Relaxed structures: AgHg2AlSe4

In AgHg2AlSe4, every Al atom was replaced by Sc, Ga or In. Each began in the structure of AgHg2AlSe4, and the atoms and the lattice relaxed within its symmetry.

AgHg2AlSe4 (I-42m), relaxed in SOGGA (VASP):
{"group": "I-42m", "cell": {"a": 5.998, "c": 11.627}, "sites": [["Ag", "2a", 0, 0, 0], ["Al", "2b", 0, 0, 0.5], ["Hg", "4d", 0, 0.5, 0.25], ["Se", "8i", 0.2366, 0.2366, 0.6142]]}

AgHg2AlSe4 (I-42m), relaxed in CAM-B3LYP (VASP):
{"group": "I-42m", "cell": {"a": 6.113, "c": 11.685}, "sites": [["Ag", "2a", 0, 0, 0], ["Al", "2b", 0, 0, 0.5], ["Hg", "4d", 0, 0.5, 0.25], ["Se", "8i", 0.2296, 0.2296, 0.6156]]}

AgHg2AlSe4 (I-42m), relaxed in LDA (SIESTA):
{"group": "I-42m", "cell": {"a": 6.033, "c": 11.422}, "sites": [["Ag", "2a", 0, 0, 0], ["Al", "2b", 0, 0, 0.5], ["Hg", "4d", 0, 0.5, 0.25], ["Se", "8i", 0.2362, 0.2362, 0.6147]]}

AgHg2ScSe4 (I-42m), relaxed in PBEsol (our DFT code):
{"group": "I-42m", "cell": {"a": 6.053, "c": 12.095}, "sites": [["Ag", "2a", 0, 0, 0], ["Hg", "4d", 0, 0.5, 0.25], ["Sc", "2b", 0, 0, 0.5], ["Se", "8i", 0.2475, 0.2475, 0.6201]]}

AgHg2ScSe4 (I-42m), relaxed in SOGGA (VASP):
{"group": "I-42m", "cell": {"a": 6.035, "c": 12.067}, "sites": [["Ag", "2a", 0, 0, 0], ["Hg", "4d", 0, 0.5, 0.25], ["Sc", "2b", 0, 0, 0.5], ["Se", "8i", 0.2483, 0.2483, 0.6201]]}

AgHg2ScSe4 (I-42m), relaxed in HSE06 (our DFT code):
{"group": "I-42m", "cell": {"a": 6.137, "c": 12.183}, "sites": [["Ag", "2a", 0, 0, 0], ["Hg", "4d", 0, 0.5, 0.25], ["Sc", "2b", 0, 0, 0.5], ["Se", "8i", 0.2437, 0.2437, 0.6216]]}

AgHg2ScSe4 (I-42m), relaxed in CAM-B3LYP (VASP):
{"group": "I-42m", "cell": {"a": 6.164, "c": 12.216}, "sites": [["Ag", "2a", 0, 0, 0], ["Hg", "4d", 0, 0.5, 0.25], ["Sc", "2b", 0, 0, 0.5], ["Se", "8i", 0.242, 0.242, 0.6219]]}

AgHg2ScSe4 (I-42m), relaxed in LDA (SIESTA):
{"group": "I-42m", "cell": {"a": 6.08, "c": 11.747}, "sites": [["Ag", "2a", 0, 0, 0], ["Hg", "4d", 0, 0.5, 0.25], ["Sc", "2b", 0, 0, 0.5], ["Se", "8i", 0.2463, 0.2463, 0.6195]]}

AgHg2GaSe4 (I-42m), relaxed in SOGGA (VASP):
{"group": "I-42m", "cell": {"a": 5.996, "c": 11.683}, "sites": [["Ag", "2a", 0, 0, 0], ["Ga", "2b", 0, 0, 0.5], ["Hg", "4d", 0, 0.5, 0.25], ["Se", "8i", 0.2379, 0.2379, 0.6149]]}

AgHg2GaSe4 (I-42m), relaxed in CAM-B3LYP (VASP):
{"group": "I-42m", "cell": {"a": 6.118, "c": 11.743}, "sites": [["Ag", "2a", 0, 0, 0], ["Ga", "2b", 0, 0, 0.5], ["Hg", "4d", 0, 0.5, 0.25], ["Se", "8i", 0.2314, 0.2314, 0.6164]]}

AgHg2GaSe4 (I-42m), relaxed in LDA (SIESTA):
{"group": "I-42m", "cell": {"a": 6.028, "c": 11.52}, "sites": [["Ag", "2a", 0, 0, 0], ["Ga", "2b", 0, 0, 0.5], ["Hg", "4d", 0, 0.5, 0.25], ["Se", "8i", 0.238, 0.238, 0.6157]]}

AgHg2InSe4 (I-42m), relaxed in SOGGA (VASP):
{"group": "I-42m", "cell": {"a": 6.077, "c": 12.042}, "sites": [["Ag", "2a", 0, 0, 0], ["Hg", "4d", 0, 0.5, 0.25], ["In", "2b", 0, 0, 0.5], ["Se", "8i", 0.2489, 0.2489, 0.121]]}

AgHg2InSe4 (I-42m), relaxed in CAM-B3LYP (VASP):
{"group": "I-42m", "cell": {"a": 6.18, "c": 12.16}, "sites": [["Ag", "2a", 0, 0, 0], ["Hg", "4d", 0, 0.5, 0.25], ["In", "2b", 0, 0, 0.5], ["Se", "8i", 0.2435, 0.2435, 0.6221]]}

AgHg2InSe4 (I-42m), relaxed in LDA (SIESTA):
{"group": "I-42m", "cell": {"a": 6.105, "c": 11.875}, "sites": [["Ag", "2a", 0, 0, 0], ["Hg", "4d", 0, 0.5, 0.25], ["In", "2b", 0, 0, 0.5], ["Se", "8i", 0.2492, 0.2492, 0.1217]]}

AgHg2ScSe4 (I-42m), held on the lattice of AgHg2AlSe4, relaxed in r2SCAN (our DFT code):
{"group": "I-42m", "cell": {"a": 6.093, "c": 11.641}, "sites": [["Ag", "2a", 0, 0, 0], ["Hg", "4d", 0, 0.5, 0.25], ["Sc", "2b", 0, 0, 0.5], ["Se", "8i", 0.2464, 0.2464, 0.6201]]}

AgHg2ScSe4 (I-42m), held on the lattice of AgHg2AlSe4, relaxed in PBEsol (our DFT code):
{"group": "I-42m", "cell": {"a": 6.015, "c": 11.665}, "sites": [["Ag", "2a", 0, 0, 0], ["Hg", "4d", 0, 0.5, 0.25], ["Sc", "2b", 0, 0, 0.5], ["Se", "8i", 0.2484, 0.2484, 0.6198]]}

AgHg2ScSe4 (I-42m), held on the lattice of AgHg2AlSe4, relaxed in SOGGA (VASP):
{"group": "I-42m", "cell": {"a": 5.998, "c": 11.627}, "sites": [["Ag", "2a", 0, 0, 0], ["Hg", "4d", 0, 0.5, 0.25], ["Sc", "2b", 0, 0, 0.5], ["Se", "8i", 0.2492, 0.2492, 0.6197]]}

AgHg2ScSe4 (I-42m), held on the lattice of AgHg2AlSe4, relaxed in HSE06 (our DFT code):
{"group": "I-42m", "cell": {"a": 6.098, "c": 11.652}, "sites": [["Ag", "2a", 0, 0, 0], ["Hg", "4d", 0, 0.5, 0.25], ["Sc", "2b", 0, 0, 0.5], ["Se", "8i", 0.2455, 0.2455, 0.621]]}

AgHg2ScSe4 (I-42m), held on the lattice of AgHg2AlSe4, relaxed in CAM-B3LYP (VASP):
{"group": "I-42m", "cell": {"a": 6.114, "c": 11.683}, "sites": [["Ag", "2a", 0, 0, 0], ["Hg", "4d", 0, 0.5, 0.25], ["Sc", "2b", 0, 0, 0.5], ["Se", "8i", 0.244, 0.244, 0.6212]]}

AgHg2ScSe4 (I-42m), held on the lattice of AgHg2AlSe4, relaxed in LDA (SIESTA):
{"group": "I-42m", "cell": {"a": 6.033, "c": 11.423}, "sites": [["Ag", "2a", 0, 0, 0], ["Hg", "4d", 0, 0.5, 0.25], ["Sc", "2b", 0, 0, 0.5], ["Se", "8i", 0.247, 0.247, 0.6191]]}
